Relaxed structures: ZrGaAl2

In ZrGaAl2, every Ga atom was replaced by Cd, In or Tl. Each began in the structure of ZrGaAl2, and the atoms and the lattice relaxed within its symmetry.

ZrGaAl2 (P4/mmm), relaxed in PBEsol (our DFT code):
{"group": "P4/mmm", "cell": {"a": 4.055, "c": 4.072}, "sites": [["Al", "2e", 0, 0.5, 0.5], ["Ga", "1c", 0.5, 0.5, 0], ["Zr", "1a", 0, 0, 0]]}

ZrGaAl2 (P4/mmm), relaxed in LDA (VASP):
{"group": "P4/mmm", "cell": {"a": 4.025, "c": 4.039}, "sites": [["Al", "2e", 0, 0.5, 0.5], ["Ga", "1c", 0.5, 0.5, 0], ["Zr", "1a", 0, 0, 0]]}

ZrGaAl2 (P4/mmm), relaxed in vdW-DF2 (VASP):
{"group": "P4/mmm", "cell": {"a": 4.169, "c": 4.214}, "sites": [["Al", "2e", 0, 0.5, 0.5], ["Ga", "1c", 0.5, 0.5, 0], ["Zr", "1a", 0, 0, 0]]}

ZrGaAl2 (P4/mmm), relaxed in HSE06 (our DFT code):
{"group": "P4/mmm", "cell": {"a": 4.089, "c": 4.069}, "sites": [["Al", "2e", 0, 0.5, 0.5], ["Ga", "1c", 0.5, 0.5, 0], ["Zr", "1a", 0, 0, 0]]}

ZrGaAl2 (P4/mmm), relaxed in HSEsol+SOC (our DFT code):
{"group": "P4/mmm", "cell": {"a": 4.061, "c": 4.037}, "sites": [["Al", "2e", 0, 0.5, 0.5], ["Ga", "1c", 0.5, 0.5, 0], ["Zr", "1a", 0, 0, 0]]}

ZrCdAl2 (P4/mmm), relaxed in PBEsol (our DFT code):
{"group": "P4/mmm", "cell": {"a": 4.212, "c": 4.059}, "sites": [["Al", "2e", 0, 0.5, 0.5], ["Cd", "1c", 0.5, 0.5, 0], ["Zr", "1a", 0, 0, 0]]}

ZrCdAl2 (P4/mmm), relaxed in vdW-DF2 (VASP):
{"group": "P4/mmm", "cell": {"a": 4.345, "c": 4.175}, "sites": [["Al", "2e", 0, 0.5, 0.5], ["Cd", "1c", 0.5, 0.5, 0], ["Zr", "1a", 0, 0, 0]]}

ZrCdAl2 (P4/mmm), relaxed in HSE06 (our DFT code):
{"group": "P4/mmm", "cell": {"a": 4.243, "c": 4.083}, "sites": [["Al", "2e", 0, 0.5, 0.5], ["Cd", "1c", 0.5, 0.5, 0], ["Zr", "1a", 0, 0, 0]]}

ZrCdAl2 (P4/mmm), relaxed in HSEsol+SOC (our DFT code):
{"group": "P4/mmm", "cell": {"a": 4.208, "c": 4.053}, "sites": [["Al", "2e", 0, 0.5, 0.5], ["Cd", "1c", 0.5, 0.5, 0], ["Zr", "1a", 0, 0, 0]]}

ZrCdAl2 (P4/mmm), relaxed in LDA (SIESTA):
{"group": "P4/mmm", "cell": {"a": 4.179, "c": 4.023}, "sites": [["Al", "2e", 0, 0.5, 0.5], ["Cd", "1c", 0.5, 0.5, 0], ["Zr", "1a", 0, 0, 0]]}

ZrInAl2 (P4/mmm), relaxed in PBEsol (our DFT code):
{"group": "P4/mmm", "cell": {"a": 4.241, "c": 4.105}, "sites": [["Al", "2e", 0, 0.5, 0.5], ["In", "1c", 0.5, 0.5, 0], ["Zr", "1a", 0, 0, 0]]}

ZrInAl2 (P4/mmm), relaxed in vdW-DF2 (VASP):
{"group": "P4/mmm", "cell": {"a": 4.389, "c": 4.222}, "sites": [["Al", "2e", 0, 0.5, 0.5], ["In", "1c", 0.5, 0.5, 0], ["Zr", "1a", 0, 0, 0]]}

ZrInAl2 (P4/mmm), relaxed in HSE06 (our DFT code):
{"group": "P4/mmm", "cell": {"a": 4.264, "c": 4.129}, "sites": [["Al", "2e", 0, 0.5, 0.5], ["In", "1c", 0.5, 0.5, 0], ["Zr", "1a", 0, 0, 0]]}

ZrInAl2 (P4/mmm), relaxed in HSEsol+SOC (our DFT code):
{"group": "P4/mmm", "cell": {"a": 4.23, "c": 4.099}, "sites": [["Al", "2e", 0, 0.5, 0.5], ["In", "1c", 0.5, 0.5, 0], ["Zr", "1a", 0, 0, 0]]}

ZrInAl2 (P4/mmm), relaxed in LDA (SIESTA):
{"group": "P4/mmm", "cell": {"a": 4.21, "c": 4.07}, "sites": [["Al", "2e", 0, 0.5, 0.5], ["In", "1c", 0.5, 0.5, 0], ["Zr", "1a", 0, 0, 0]]}

ZrTlAl2 (P4/mmm), relaxed in PBEsol (our DFT code):
{"group": "P4/mmm", "cell": {"a": 4.293, "c": 4.126}, "sites": [["Al", "2e", 0, 0.5, 0.5], ["Tl", "1c", 0.5, 0.5, 0], ["Zr", "1a", 0, 0, 0]]}

ZrTlAl2 (P4/mmm), relaxed in LDA (VASP):
{"group": "P4/mmm", "cell": {"a": 4.264, "c": 4.096}, "sites": [["Al", "2e", 0, 0.5, 0.5], ["Tl", "1c", 0.5, 0.5, 0], ["Zr", "1a", 0, 0, 0]]}

ZrTlAl2 (P4/mmm), relaxed in vdW-DF2 (VASP):
{"group": "P4/mmm", "cell": {"a": 4.473, "c": 4.263}, "sites": [["Al", "2e", 0, 0.5, 0.5], ["Tl", "1c", 0.5, 0.5, 0], ["Zr", "1a", 0, 0, 0]]}

ZrTlAl2 (P4/mmm), relaxed in HSE06 (our DFT code):
{"group": "P4/mmm", "cell": {"a": 4.306, "c": 4.162}, "sites": [["Al", "2e", 0, 0.5, 0.5], ["Tl", "1c", 0.5, 0.5, 0], ["Zr", "1a", 0, 0, 0]]}

ZrTlAl2 (P4/mmm), relaxed in HSEsol+SOC (our DFT code):
{"group": "P4/mmm", "cell": {"a": 4.265, "c": 4.111}, "sites": [["Al", "2e", 0, 0.5, 0.5], ["Tl", "1c", 0.5, 0.5, 0], ["Zr", "1a", 0, 0, 0]]}

ZrCdAl2 (P4/mmm), held on the lattice of ZrGaAl2, relaxed in r2SCAN (our DFT code):
{"group": "P4/mmm", "cell": {"a": 4.075, "c": 4.081}, "sites": [["Al", "2e", 0, 0.5, 0.5], ["Cd", "1c", 0.5, 0.5, 0], ["Zr", "1a", 0, 0, 0]]}

ZrCdAl2 (P4/mmm), held on the lattice of ZrGaAl2, relaxed in PBEsol (our DFT code):
{"group": "P4/mmm", "cell": {"a": 4.055, "c": 4.072}, "sites": [["Al", "2e", 0, 0.5, 0.5], ["Cd", "1c", 0.5, 0.5, 0], ["Zr", "1a", 0, 0, 0]]}

ZrCdAl2 (P4/mmm), held on the lattice of ZrGaAl2, relaxed in vdW-DF2 (VASP):
{"group": "P4/mmm", "cell": {"a": 4.168, "c": 4.214}, "sites": [["Al", "2e", 0, 0.5, 0.5], ["Cd", "1c", 0.5, 0.5, 0], ["Zr", "1a", 0, 0, 0]]}

ZrCdAl2 (P4/mmm), held on the lattice of ZrGaAl2, relaxed in HSE06 (our DFT code):
{"group": "P4/mmm", "cell": {"a": 4.089, "c": 4.069}, "sites": [["Al", "2e", 0, 0.5, 0.5], ["Cd", "1c", 0.5, 0.5, 0], ["Zr", "1a", 0, 0, 0]]}

ZrCdAl2 (P4/mmm), held on the lattice of ZrGaAl2, relaxed in HSEsol+SOC (our DFT code):
{"group": "P4/mmm", "cell": {"a": 4.061, "c": 4.036}, "sites": [["Al", "2e", 0, 0.5, 0.5], ["Cd", "1c", 0.5, 0.5, 0], ["Zr", "1a", 0, 0, 0]]}

ZrCdAl2 (P4/mmm), held on the lattice of ZrGaAl2, relaxed in LDA (SIESTA):
{"group": "P4/mmm", "cell": {"a": 4.024, "c": 4.033}, "sites": [["Al", "2e", 0, 0.5, 0.5], ["Cd", "1c", 0.5, 0.5, 0], ["Zr", "1a", 0, 0, 0]]}
